Relaxed structures: MnCoAgSn

A uniaxial stress strained MnCoAgSn along [111]. Positive strain is tensile. The atoms and the rest of the lattice relaxed, so that the only stress is the imposed one.

MnCoAgSn (F-43m), spin-polarized, unstable to distortion according to a learned potential, relaxed in SCAN (VASP) (doubtful):
{"group": "F-43m", "cell": {"a": 6.365}, "sites": [["Ag", "4c", 0.25, 0.25, 0.25], ["Co", "4d", 0.25, 0.25, 0.75], ["Mn", "4a", 0, 0, 0], ["Sn", "4b", 0, 0, 0.5]]}

MnCoAgSn (F-43m), -1.6% uniaxial strain along [111], spin-polarized, relaxed in LDA (VASP):
{"group": "R3m", "cell": {"a": 4.369, "c": 10.472}, "sites": [["Ag", "3a", 0, 0, 0.2488], ["Co", "3a", 0, 0, 0.7525], ["Mn", "3a", 0, 0, 0.9975], ["Sn", "3a", 0, 0, 0.5012]]}

MnCoAgSn (F-43m), -0.8% uniaxial strain along [111], spin-polarized, relaxed in LDA (VASP):
{"group": "R3m", "cell": {"a": 4.357, "c": 10.557}, "sites": [["Ag", "3a", 0, 0, 0.2493], ["Co", "3a", 0, 0, 0.7514], ["Mn", "3a", 0, 0, 0.9986], ["Sn", "3a", 0, 0, 0.5006]]}

MnCoAgSn (F-43m), +0.8% uniaxial strain along [111], spin-polarized, relaxed in LDA (VASP):
{"group": "R3m", "cell": {"a": 4.331, "c": 10.727}, "sites": [["Ag", "3a", 0, 0, 0.7492], ["Co", "3a", 0, 0, 0.2517], ["Mn", "3a", 0, 0, 0.9985], ["Sn", "3a", 0, 0, 0.5006]]}

MnCoAgSn (F-43m), +1.6% uniaxial strain along [111], spin-polarized, relaxed in LDA (VASP):
{"group": "R3m", "cell": {"a": 4.318, "c": 10.812}, "sites": [["Ag", "3a", 0, 0, 0.7481], ["Co", "3a", 0, 0, 0.2542], ["Mn", "3a", 0, 0, 0.9965], ["Sn", "3a", 0, 0, 0.5012]]}

MnCoAgSn (F-43m), +1.6% uniaxial strain along [111], spin-polarized, relaxed in SCAN (VASP) (doubtful):
{"group": "R3m", "cell": {"a": 4.484, "c": 11.202}, "sites": [["Ag", "3a", 0, 0, 0.2505], ["Co", "3a", 0, 0, 0.7493], ["Mn", "3a", 0, 0, 0.0011], ["Sn", "3a", 0, 0, 0.4991]]}

MnCoAgSn (F-43m), +1.6% uniaxial strain along [111], other dimensions held, spin-polarized, relaxed in LDA (VASP):
{"group": "R3m", "cell": {"a": 4.345, "c": 10.812}, "sites": [["Ag", "3a", 0, 0, 0.2513], ["Co", "3a", 0, 0, 0.7471], ["Mn", "3a", 0, 0, 0.0025], ["Sn", "3a", 0, 0, 0.4991]]}
